Relaxed structures: TiMo2Se6

One point defect at a time was put into TiMo2Se6: Se vacancy (site 3 of 6); Mo vacancy (site 1 of 2). The perfect cell has 36 atoms. Its lattice was held, and the atoms relaxed.

TiMo2Se6 (P3m1), relaxed in r2SCAN+rVV10:
{"group": "P3m1", "cell": {"a": 3.363, "c": 19.337}, "sites": [["Mo", "1a", 0, 0, 0.3332], ["Mo", "1c", "2/3", "1/3", 0.0007], ["Se", "1a", 0, 0, 0.5815], ["Se", "1a", 0, 0, 0.7501], ["Se", "1b", "1/3", "2/3", 0.0853], ["Se", "1b", "1/3", "2/3", 0.9161], ["Se", "1c", "2/3", "1/3", 0.2487], ["Se", "1c", "2/3", "1/3", 0.4179], ["Ti", "1b", "1/3", "2/3", 0.6656]]}

TiMo2Se6 (P3m1), relaxed in rVV10:
{"group": "P3m1", "cell": {"a": 3.414, "c": 19.306}, "sites": [["Mo", "1a", 0, 0, 0.9999], ["Mo", "1b", "1/3", "2/3", 0.6665], ["Se", "1a", 0, 0, 0.5802], ["Se", "1a", 0, 0, 0.7527], ["Se", "1b", "1/3", "2/3", 0.2483], ["Se", "1b", "1/3", "2/3", 0.4195], ["Se", "1c", "2/3", "1/3", 0.0862], ["Se", "1c", "2/3", "1/3", 0.9137], ["Ti", "1c", "2/3", "1/3", 0.3341]]}

A neutral Se vacancy (site 3 of 6) in TiMo2Se6 (P3m1), 36-atom cell, relaxed in r2SCAN+rVV10:
{"group": "P3m1", "cell": {"a": 6.727, "c": 19.337}, "sites": [["Mo", "1a", 0, 0, 0.9986], ["Mo", "1c", "2/3", "1/3", 0.6672], ["Mo", "3d", 0.1641, 0.3283, 0.6676], ["Mo", "3d", 0.5001, 0.0002, 0.9983], ["Se", "1a", 0, 0, 0.5841], ["Se", "1b", "1/3", "2/3", 0.0829], ["Se", "1b", "1/3", "2/3", 0.9137], ["Se", "1c", "2/3", "1/3", 0.25], ["Se", "1c", "2/3", "1/3", 0.4186], ["Se", "3d", 0.0061, 0.503, 0.5831], ["Se", "3d", 0.1666, 0.3331, 0.4187], ["Se", "3d", 0.1667, 0.3334, 0.25], ["Se", "3d", 0.3327, 0.1663, 0.9137], ["Se", "3d", 0.3336, 0.1668, 0.083], ["Se", "3d", 0.5007, 0.0015, 0.7517], ["Ti", "1b", "1/3", "2/3", 0.3347], ["Ti", "3d", 0.3333, 0.1667, 0.3344]]}

A neutral Se vacancy (site 3 of 6) in TiMo2Se6 (P3m1), 36-atom cell, relaxed in rVV10:
{"group": "P3m1", "cell": {"a": 6.828, "c": 19.306}, "sites": [["Mo", "1a", 0, 0, 0.6668], ["Mo", "1b", "1/3", "2/3", 0.9993], ["Mo", "3d", 0.0055, 0.5028, 0.6672], ["Mo", "3d", 0.3331, 0.1665, 0.999], ["Se", "1a", 0, 0, 0.2485], ["Se", "1a", 0, 0, 0.4198], ["Se", "1b", "1/3", "2/3", 0.582], ["Se", "1c", "2/3", "1/3", 0.0852], ["Se", "1c", "2/3", "1/3", 0.9128], ["Se", "3d", 0.0002, 0.5001, 0.4198], ["Se", "3d", 0.1665, 0.333, 0.0853], ["Se", "3d", 0.1671, 0.3341, 0.9127], ["Se", "3d", 0.332, 0.166, 0.753], ["Se", "3d", 0.3393, 0.1696, 0.5812], ["Se", "3d", 0.5, 0.0001, 0.2485], ["Ti", "1c", "2/3", "1/3", 0.3346], ["Ti", "3d", 0.1667, 0.3333, 0.3342]]}

A neutral Mo vacancy (site 1 of 2) in TiMo2Se6 (P3m1), 36-atom cell, relaxed in r2SCAN+rVV10:
{"group": "P3m1", "cell": {"a": 6.727, "c": 19.337}, "sites": [["Mo", "1c", "2/3", "1/3", 0.9982], ["Mo", "3d", 0.1666, 0.3331, 0.9981], ["Mo", "3d", 0.3269, 0.1635, 0.6684], ["Se", "1a", 0, 0, 0.0828], ["Se", "1a", 0, 0, 0.9133], ["Se", "1b", "1/3", "2/3", 0.2505], ["Se", "1b", "1/3", "2/3", 0.4192], ["Se", "1c", "2/3", "1/3", 0.5849], ["Se", "1c", "2/3", "1/3", 0.752], ["Se", "3d", 0.0001, 0.5001, 0.0829], ["Se", "3d", 0.1614, 0.3228, 0.5823], ["Se", "3d", 0.1683, 0.3366, 0.7495], ["Se", "3d", 0.3328, 0.1664, 0.2508], ["Se", "3d", 0.3336, 0.1668, 0.4195], ["Se", "3d", 0.5, 0.0001, 0.9136], ["Ti", "1a", 0, 0, 0.3363], ["Ti", "3d", 0.0001, 0.5001, 0.335]]}

A neutral Mo vacancy (site 1 of 2) in TiMo2Se6 (P3m1), 36-atom cell, relaxed in rVV10:
{"group": "P3m1", "cell": {"a": 6.828, "c": 19.306}, "sites": [["Mo", "1b", "1/3", "2/3", 0.999], ["Mo", "3d", 0.3336, 0.1668, 0.9989], ["Mo", "3d", 0.5021, 0.0042, 0.6677], ["Se", "1a", 0, 0, 0.2488], ["Se", "1a", 0, 0, 0.4201], ["Se", "1b", "1/3", "2/3", 0.5823], ["Se", "1b", "1/3", "2/3", 0.7533], ["Se", "1c", "2/3", "1/3", 0.0852], ["Se", "1c", "2/3", "1/3", 0.9124], ["Se", "3d", 0.0001, 0.5, 0.4205], ["Se", "3d", 0.1666, 0.3332, 0.0853], ["Se", "3d", 0.1667, 0.3334, 0.9127], ["Se", "3d", 0.3291, 0.1646, 0.7505], ["Se", "3d", 0.3398, 0.1699, 0.5806], ["Se", "3d", 0.5002, 0.0004, 0.2491], ["Ti", "1c", "2/3", "1/3", 0.3364], ["Ti", "3d", 0.1666, 0.3331, 0.3346]]}
